Relaxed structures: CaC2

In CaC2, every C atom was replaced by Si or Ge. Each began in the structure of CaC2, and the atoms and the lattice relaxed within its symmetry.

CaC2 (I4/mmm), relaxed in PBE+D3(BJ) (VASP):
{"group": "I4/mmm", "cell": {"a": 3.841, "c": 6.359}, "sites": [["C", "4e", 0, 0, 0.4009], ["Ca", "2a", 0, 0, 0]]}

CaC2 (I4/mmm), relaxed in r2SCAN (GPAW):
{"group": "I4/mmm", "cell": {"a": 3.863, "c": 6.399}, "sites": [["C", "4e", 0, 0, 0.4021], ["Ca", "2a", 0, 0, 0]]}

CaSi2 (I4/mmm), unstable to distortion according to a learned potential, relaxed in PBEsol (Quantum ESPRESSO):
{"group": "I4/mmm", "cell": {"a": 4.081, "c": 7.967}, "sites": [["Ca", "2a", 0, 0, 0], ["Si", "4e", 0, 0, 0.3596]]}

CaSi2 (I4/mmm), unstable to distortion according to a learned potential, relaxed in PBE+D3(BJ) (VASP):
{"group": "I4/mmm", "cell": {"a": 4.077, "c": 7.958}, "sites": [["Ca", "2a", 0, 0, 0], ["Si", "4e", 0, 0, 0.3597]]}

CaSi2 (I4/mmm), unstable to distortion according to a learned potential, relaxed in PBE (CP2K):
{"group": "I4/mmm", "cell": {"a": 4.233, "c": 8.09}, "sites": [["Ca", "2a", 0, 0, 0], ["Si", "4e", 0, 0, 0.3633]]}

CaGe2 (I4/mmm), unstable to distortion according to a learned potential, relaxed in PBEsol (Quantum ESPRESSO):
{"group": "I4/mmm", "cell": {"a": 4.157, "c": 8.13}, "sites": [["Ca", "2a", 0, 0, 0], ["Ge", "4e", 0, 0, 0.3532]]}

CaGe2 (I4/mmm), unstable to distortion according to a learned potential, relaxed in PBE+D3(BJ) (VASP):
{"group": "I4/mmm", "cell": {"a": 4.16, "c": 8.163}, "sites": [["Ca", "2a", 0, 0, 0], ["Ge", "4e", 0, 0, 0.3531]]}

CaGe2 (I4/mmm), unstable to distortion according to a learned potential, relaxed in PBE (CP2K):
{"group": "I4/mmm", "cell": {"a": 4.307, "c": 8.293}, "sites": [["Ca", "2a", 0, 0, 0], ["Ge", "4e", 0, 0, 0.3557]]}
